Orthorhombic K2CdSi from first principles

K2CdSi was built from K2CdSn (Ama2) by replacing Sn by Si.

How was it computed?
We optimised the atoms and lattice with plane-wave r2SCAN in VASP, keeping the symmetry. We then ran the hybrid HSE06 (VASP) on the result. For comparison we relaxed it with PBEsol (VASP) and the machine-learned potential SevenNet-0.

Computing times, on virtual CPUs of a shared AMD EPYC server
Method | k-points | One run
r2SCAN (VASP) | 4×4×4 | not given
r2SCAN (GPAW) | 4×4×4 | 10 min on 2 CPUs
PBEsol (VASP) | 4×4×4 | not given
SCAN (GPAW) | 4×4×4 | 10 min on 2 CPUs
MVS (VASP) | 4×4×4 | not given
r2SCAN0 (VASP) | 2×2×2 | not given
HSE06 (VASP) | 2×2×2 | not given
SevenNet-0 | n/a | under 1 s on 1 CPU
One run is the wall time to compute the 8-atom cell from scratch, at fixed geometry with those k-points, plus any analysis of its bands, orbitals and charges, which differs between methods.

Where are the atoms?
Orthorhombic, Cmcm (No. 63), with a = 10.483 Å, b = 8.095 Å, c = 6.247 Å
K 8g (0.3300, 0.138, 1/4)
Cd 4a (0, 0, 0)
Si 4c (0, 0.250, 1/4)

What does the calculation predict?
Property | Method and value
Band gap (eV) | r2SCAN gives 0.24, HSE06 gives 0.47, PBEsol gives 0.08
Formation energy (eV/atom) | r2SCAN gives −0.084, PBEsol gives −0.016, SevenNet-0 gives −0.010
Volume per atom (Å³) | r2SCAN gives 33.13, PBEsol gives 32.16, SevenNet-0 gives 33.07
Bulk modulus (GPa) | r2SCAN gives 18, PBEsol gives 18, SevenNet-0 gives 18
Shear modulus (GPa) | r2SCAN gives 10, PBEsol gives 10, SevenNet-0 gives 9
Debye temperature from elasticity (K) | r2SCAN gives 199, PBEsol gives 196, SevenNet-0 gives 183
Highest TO phonon at Γ (cm⁻¹) | PBEsol gives 303, SevenNet-0 gives 282

r2SCAN0 typically makes a semiconductor's gap 0.7 eV too wide. The hybrid r2SCAN0 in the program VASP disagrees on the band gap, giving 1.17 eV.

What is known of its stability?
At 0 K, PBEsol finds no imaginary vibration at the zone centre.